Relaxed structures: GdTaO4

In GdTaO4, one Ta atom in 4 was replaced by Cr, Co or La. All runs used one cell of 24 atoms, in which the atoms and the lattice relaxed.

Cr substituting for Ta in GdTaO4 (P2/c), 1 in 4, spin-polarized, relaxed in PBEsol:
24
Lattice="-4.4752 0 -5.2397 5.1071 5.4553 -0.0189 5.1071 -5.4553 -0.0189" pbc="T T T"
O -0.721 -3.07 -5.214
O -0.733 2.408 -5.191
O -3.263 0.479 -4.678
O 1.815 0.469 -4.707
Gd 5.581 -1.268 -3.963
Ta 3.036 1.707 -3.989
Ta 3.019 -3.748 -3.918
Gd 0.474 -1.316 -3.944
O -0.867 0.469 -3.181
O 4.211 0.479 -3.21
O 1.669 -3.07 -2.674
O 1.681 2.408 -2.696
O 4.036 3.063 -2.605
O 3.976 -2.358 -2.54
O 6.634 -0.452 -2.095
O 1.617 -0.581 -2.021
Gd 5.279 1.307 -1.354
Cr 2.712 -1.679 -1.324
Gd 0.144 1.307 -1.294
Ta 2.712 3.772 -1.324
O 3.806 -0.581 -0.627
O 9.003 -0.452 -0.591
O 6.494 -2.393 -0.062
O 6.554 3.098 -0.128

Co substituting for Ta in GdTaO4 (P2/c), 1 in 4, spin-polarized, relaxed in PBEsol:
24
Lattice="-4.4462 0 -5.2031 5.1118 5.4554 -0.051 5.1118 -5.4554 -0.051" pbc="T T T"
O -0.696 2.399 -5.196
O 1.811 0.48 -4.705
O -3.264 0.528 -4.585
Gd 5.611 -1.244 -3.991
Ta 3.022 1.737 -4.023
Ta 3.088 -3.718 -3.909
Gd 0.499 -1.314 -3.941
O 4.263 0.528 -3.296
O -0.812 0.48 -3.176
O 1.694 2.399 -2.685
O 4.048 3.069 -2.653
O 1.766 -3.089 -2.557
O 4.017 -2.308 -2.631
O 1.662 -0.602 -2.062
O 6.637 -0.462 -2.105
Gd 5.246 1.276 -1.392
Co 2.722 -1.801 -1.339
Gd 0.198 1.276 -1.285
Ta 2.722 3.758 -1.339
O 9.031 -0.462 -0.675
O 3.783 -0.602 -0.616
O 3.678 -3.089 -0.121
O 6.508 -2.386 -0.076
O 6.539 3.147 -0.098

La substituting for Ta in GdTaO4 (P2/c), 1 in 4, spin-polarized, relaxed in PBEsol:
24
Lattice="-4.6957 0 -5.4326 5.2614 5.4502 0.0637 5.2614 -5.4502 0.0637" pbc="T T T"
O 1.863 2.873 -5.269
O -0.842 -3.053 -5.165
O -3.303 0.371 -5.017
O 2.022 0.333 -4.807
Ta 3.068 -3.786 -4.05
Gd 0.424 -1.337 -4.027
Gd 5.686 -1.301 -3.963
Ta 3.042 1.665 -3.94
O -1.174 0.333 -3.246
O 4.152 0.371 -3.036
O 1.691 -3.053 -2.888
O 4.247 -2.578 -2.721
O 1.753 2.414 -2.664
O 4.131 3.026 -2.52
O 1.184 -0.25 -2.303
O 6.837 -0.444 -2.095
Gd 5.3 -4.104 -1.29
La 2.772 -1.374 -1.31
Gd 5.505 1.346 -1.267
Ta 2.772 3.802 -1.31
O 9.23 -0.444 -0.398
O 4.36 -0.25 -0.318
O 6.674 -2.424 -0.037
O 3.791 2.414 0.043
